Relaxed structures: ZnO

In ZnO, every Zn atom was replaced by Mg, Ni, Cu or Cd. Each began in the structure of ZnO, and the atoms and the lattice relaxed within its symmetry.

NiO (P63mc), held on the lattice of ZnO, spin-polarized, relaxed in PBEsol (VASP):
{"group": "P6_3mc", "cell": {"a": 3.238, "c": 5.225}, "sites": [["Ni", "2b", "1/3", "2/3", 0.0014], ["O", "2b", "1/3", "2/3", 0.379]]}
